Relaxed structures: Zr5NiSb3

In Zr5NiSb3, one Ni atom in 4 was replaced by Co, Zn or Au. All runs used one cell of 36 atoms, in which the atoms and the lattice relaxed.

Zr5NiSb3 (P63/mcm), relaxed in r2SCAN:
{"group": "P6_3/mcm", "cell": {"a": 8.615, "c": 5.784}, "sites": [["Ni", "2b", 0, 0, 0], ["Sb", "6g", 0, 0.3882, 0.25], ["Zr", "4d", "1/3", "2/3", 0], ["Zr", "6g", 0, 0.2554, 0.75]]}

Zr5NiSb3 (P63/mcm), relaxed in PBEsol:
{"group": "P6_3/mcm", "cell": {"a": 8.527, "c": 5.727}, "sites": [["Ni", "2b", 0, 0, 0], ["Sb", "6g", 0, 0.388, 0.75], ["Zr", "4d", "1/3", "2/3", 0], ["Zr", "6g", 0, 0.257, 0.25]]}

Zr5NiSb3 (P63/mcm), relaxed in r2SCAN+rVV10:
{"group": "P6_3/mcm", "cell": {"a": 8.586, "c": 5.766}, "sites": [["Ni", "2b", 0, 0, 0], ["Sb", "6g", 0, 0.3882, 0.75], ["Zr", "4d", "1/3", "2/3", 0], ["Zr", "6g", 0, 0.2557, 0.25]]}

Zr5NiSb3 (P63/mcm), relaxed in HSE06:
{"group": "P6_3/mcm", "cell": {"a": 8.571, "c": 5.76}, "sites": [["Ni", "2b", 0, 0, 0], ["Sb", "6g", 0, 0.3876, 0.75], ["Zr", "4d", "1/3", "2/3", 0], ["Zr", "6g", 0, 0.2567, 0.25]]}

Zr5NiSb3 (P63/mcm), relaxed in HISS (doubtful: the cells may be in different spin or electronic states, so their differences needn't come from the stated change):
{"group": "P6_3/mcm", "cell": {"a": 8.567, "c": 5.724}, "sites": [["Ni", "2b", 0, 0, 0], ["Sb", "6g", 0, 0.387, 0.75], ["Zr", "4d", "1/3", "2/3", 0], ["Zr", "6g", 0, 0.2586, 0.25]]}

Co substituting for Ni in Zr5NiSb3 (P63/mcm), 1 in 4, relaxed in r2SCAN:
{"group": "P-31m", "cell": {"a": 8.614, "c": 11.577}, "sites": [["Co", "1a", 0, 0, 0], ["Ni", "1b", 0, 0, 0.5], ["Ni", "2e", 0, 0, 0.2498], ["Sb", "6k", 0, 0.3874, 0.3755], ["Sb", "6k", 0, 0.3911, 0.8743], ["Zr", "2c", "1/3", "2/3", 0], ["Zr", "2d", "1/3", "2/3", 0.5], ["Zr", "4h", "1/3", "2/3", 0.2507], ["Zr", "6k", 0, 0.2509, 0.1217], ["Zr", "6k", 0, 0.2558, 0.6256]]}

Co substituting for Ni in Zr5NiSb3 (P63/mcm), 1 in 4, relaxed in PBEsol:
{"group": "P-31m", "cell": {"a": 8.526, "c": 11.462}, "sites": [["Co", "1a", 0, 0, 0], ["Ni", "1b", 0, 0, 0.5], ["Ni", "2e", 0, 0, 0.2502], ["Sb", "6k", 0, 0.3873, 0.3753], ["Sb", "6k", 0, 0.3907, 0.8745], ["Zr", "2c", "1/3", "2/3", 0], ["Zr", "2d", "1/3", "2/3", 0.5], ["Zr", "4h", "1/3", "2/3", 0.2506], ["Zr", "6k", 0, 0.2527, 0.1221], ["Zr", "6k", 0, 0.2574, 0.6255]]}

Co substituting for Ni in Zr5NiSb3 (P63/mcm), 1 in 4, relaxed in r2SCAN+rVV10:
{"group": "P-31m", "cell": {"a": 8.588, "c": 11.532}, "sites": [["Co", "1a", 0, 0, 0], ["Ni", "1b", 0, 0, 0.5], ["Ni", "2e", 0, 0, 0.2498], ["Sb", "6k", 0, 0.3874, 0.3754], ["Sb", "6k", 0, 0.3909, 0.8744], ["Zr", "2c", "1/3", "2/3", 0], ["Zr", "2d", "1/3", "2/3", 0.5], ["Zr", "4h", "1/3", "2/3", 0.2506], ["Zr", "6k", 0, 0.2516, 0.1219], ["Zr", "6k", 0, 0.2563, 0.6256]]}

Co substituting for Ni in Zr5NiSb3 (P63/mcm), 1 in 4, relaxed in HSE06 (doubtful: the cells may be in different spin or electronic states, so their differences needn't come from the stated change):
{"group": "P-31m", "cell": {"a": 8.58, "c": 11.483}, "sites": [["Co", "1a", 0, 0, 0], ["Ni", "1b", 0, 0, 0.5], ["Ni", "2e", 0, 0, 0.2514], ["Sb", "6k", 0, 0.3856, 0.3755], ["Sb", "6k", 0, 0.3904, 0.8744], ["Zr", "2c", "1/3", "2/3", 0], ["Zr", "2d", "1/3", "2/3", 0.5], ["Zr", "4h", "1/3", "2/3", 0.2509], ["Zr", "6k", 0, 0.2527, 0.121], ["Zr", "6k", 0, 0.2597, 0.6261]]}

Co substituting for Ni in Zr5NiSb3 (P63/mcm), 1 in 4, relaxed in HISS (doubtful: the cells may be in different spin or electronic states, so their differences needn't come from the stated change):
{"group": "P-31m", "cell": {"a": 8.564, "c": 11.471}, "sites": [["Co", "1a", 0, 0, 0], ["Ni", "1b", 0, 0, 0.5], ["Ni", "2e", 0, 0, 0.2521], ["Sb", "6k", 0, 0.3857, 0.3755], ["Sb", "6k", 0, 0.3902, 0.8745], ["Zr", "2c", "1/3", "2/3", 0], ["Zr", "2d", "1/3", "2/3", 0.5], ["Zr", "4h", "1/3", "2/3", 0.2509], ["Zr", "6k", 0, 0.2527, 0.1212], ["Zr", "6k", 0, 0.2594, 0.626]]}

Zn substituting for Ni in Zr5NiSb3 (P63/mcm), 1 in 4, relaxed in r2SCAN:
{"group": "P-31m", "cell": {"a": 8.614, "c": 11.623}, "sites": [["Ni", "1b", 0, 0, 0.5], ["Ni", "2e", 0, 0, 0.2563], ["Sb", "6k", 0, 0.3857, 0.8762], ["Sb", "6k", 0, 0.39, 0.375], ["Zn", "1a", 0, 0, 0], ["Zr", "2c", "1/3", "2/3", 0], ["Zr", "2d", "1/3", "2/3", 0.5], ["Zr", "4h", "1/3", "2/3", 0.2491], ["Zr", "6k", 0, 0.2542, 0.6238], ["Zr", "6k", 0, 0.2612, 0.1299]]}

Zn substituting for Ni in Zr5NiSb3 (P63/mcm), 1 in 4, relaxed in PBEsol:
{"group": "P-31m", "cell": {"a": 8.527, "c": 11.506}, "sites": [["Ni", "1b", 0, 0, 0.5], ["Ni", "2e", 0, 0, 0.255], ["Sb", "6k", 0, 0.3855, 0.8761], ["Sb", "6k", 0, 0.3896, 0.3752], ["Zn", "1a", 0, 0, 0], ["Zr", "2c", "1/3", "2/3", 0], ["Zr", "2d", "1/3", "2/3", 0.5], ["Zr", "4h", "1/3", "2/3", 0.2493], ["Zr", "6k", 0, 0.2559, 0.6242], ["Zr", "6k", 0, 0.2627, 0.1296]]}

Zn substituting for Ni in Zr5NiSb3 (P63/mcm), 1 in 4, relaxed in r2SCAN+rVV10:
{"group": "P-31m", "cell": {"a": 8.587, "c": 11.581}, "sites": [["Ni", "1b", 0, 0, 0.5], ["Ni", "2e", 0, 0, 0.256], ["Sb", "6k", 0, 0.3857, 0.8761], ["Sb", "6k", 0, 0.3899, 0.375], ["Zn", "1a", 0, 0, 0], ["Zr", "2c", "1/3", "2/3", 0], ["Zr", "2d", "1/3", "2/3", 0.5], ["Zr", "4h", "1/3", "2/3", 0.2492], ["Zr", "6k", 0, 0.2546, 0.6239], ["Zr", "6k", 0, 0.2615, 0.1297]]}

Zn substituting for Ni in Zr5NiSb3 (P63/mcm), 1 in 4, relaxed in HSE06:
{"group": "P-31m", "cell": {"a": 8.575, "c": 11.564}, "sites": [["Ni", "1b", 0, 0, 0.5], ["Ni", "2e", 0, 0, 0.2582], ["Sb", "6k", 0, 0.385, 0.8763], ["Sb", "6k", 0, 0.3892, 0.3749], ["Zn", "1a", 0, 0, 0], ["Zr", "2c", "1/3", "2/3", 0], ["Zr", "2d", "1/3", "2/3", 0.5], ["Zr", "4h", "1/3", "2/3", 0.2492], ["Zr", "6k", 0, 0.2561, 0.6235], ["Zr", "6k", 0, 0.263, 0.1297]]}

Zn substituting for Ni in Zr5NiSb3 (P63/mcm), 1 in 4, relaxed in HISS (doubtful: the cells may be in different spin or electronic states, so their differences needn't come from the stated change):
{"group": "P-31m", "cell": {"a": 8.559, "c": 11.545}, "sites": [["Ni", "1b", 0, 0, 0.5], ["Ni", "2e", 0, 0, 0.2588], ["Sb", "6k", 0, 0.3853, 0.8762], ["Sb", "6k", 0, 0.3892, 0.3749], ["Zn", "1a", 0, 0, 0], ["Zr", "2c", "1/3", "2/3", 0], ["Zr", "2d", "1/3", "2/3", 0.5], ["Zr", "4h", "1/3", "2/3", 0.2492], ["Zr", "6k", 0, 0.2561, 0.6235], ["Zr", "6k", 0, 0.2627, 0.1293]]}

Au substituting for Ni in Zr5NiSb3 (P63/mcm), 1 in 4, relaxed in r2SCAN:
{"group": "P-31m", "cell": {"a": 8.639, "c": 11.627}, "sites": [["Au", "1a", 0, 0, 0], ["Ni", "1b", 0, 0, 0.5], ["Ni", "2e", 0, 0, 0.251], ["Sb", "6k", 0, 0.3836, 0.8759], ["Sb", "6k", 0, 0.3908, 0.3761], ["Zr", "2c", "1/3", "2/3", 0], ["Zr", "2d", "1/3", "2/3", 0.5], ["Zr", "4h", "1/3", "2/3", 0.2493], ["Zr", "6k", 0, 0.2532, 0.624], ["Zr", "6k", 0, 0.2684, 0.1334]]}

Au substituting for Ni in Zr5NiSb3 (P63/mcm), 1 in 4, relaxed in PBEsol:
{"group": "P-31m", "cell": {"a": 8.553, "c": 11.507}, "sites": [["Au", "1a", 0, 0, 0], ["Ni", "1b", 0, 0, 0.5], ["Ni", "2e", 0, 0, 0.2497], ["Sb", "6k", 0, 0.3833, 0.8759], ["Sb", "6k", 0, 0.3903, 0.3764], ["Zr", "2c", "1/3", "2/3", 0], ["Zr", "2d", "1/3", "2/3", 0.5], ["Zr", "4h", "1/3", "2/3", 0.2495], ["Zr", "6k", 0, 0.2548, 0.6244], ["Zr", "6k", 0, 0.2698, 0.1328]]}

Au substituting for Ni in Zr5NiSb3 (P63/mcm), 1 in 4, relaxed in r2SCAN+rVV10:
{"group": "P-31m", "cell": {"a": 8.612, "c": 11.587}, "sites": [["Au", "1a", 0, 0, 0], ["Ni", "1b", 0, 0, 0.5], ["Ni", "2e", 0, 0, 0.2507], ["Sb", "6k", 0, 0.3835, 0.8758], ["Sb", "6k", 0, 0.3907, 0.3762], ["Zr", "2c", "1/3", "2/3", 0], ["Zr", "2d", "1/3", "2/3", 0.5], ["Zr", "4h", "1/3", "2/3", 0.2494], ["Zr", "6k", 0, 0.2535, 0.6241], ["Zr", "6k", 0, 0.2686, 0.1332]]}

Au substituting for Ni in Zr5NiSb3 (P63/mcm), 1 in 4, relaxed in HSE06:
{"group": "P-31m", "cell": {"a": 8.598, "c": 11.575}, "sites": [["Au", "1a", 0, 0, 0], ["Ni", "1b", 0, 0, 0.5], ["Ni", "2e", 0, 0, 0.2514], ["Sb", "6k", 0, 0.383, 0.876], ["Sb", "6k", 0, 0.3902, 0.376], ["Zr", "2c", "1/3", "2/3", 0], ["Zr", "2d", "1/3", "2/3", 0.5], ["Zr", "4h", "1/3", "2/3", 0.2493], ["Zr", "6k", 0, 0.2545, 0.6237], ["Zr", "6k", 0, 0.2694, 0.133]]}

Au substituting for Ni in Zr5NiSb3 (P63/mcm), 1 in 4, relaxed in HISS (doubtful: the cells may be in different spin or electronic states, so their differences needn't come from the stated change):
{"group": "P-31m", "cell": {"a": 8.583, "c": 11.556}, "sites": [["Au", "1a", 0, 0, 0], ["Ni", "1b", 0, 0, 0.5], ["Ni", "2e", 0, 0, 0.2515], ["Sb", "6k", 0, 0.3831, 0.876], ["Sb", "6k", 0, 0.3903, 0.3759], ["Zr", "2c", "1/3", "2/3", 0], ["Zr", "2d", "1/3", "2/3", 0.5], ["Zr", "4h", "1/3", "2/3", 0.2493], ["Zr", "6k", 0, 0.2545, 0.6235], ["Zr", "6k", 0, 0.2692, 0.133]]}
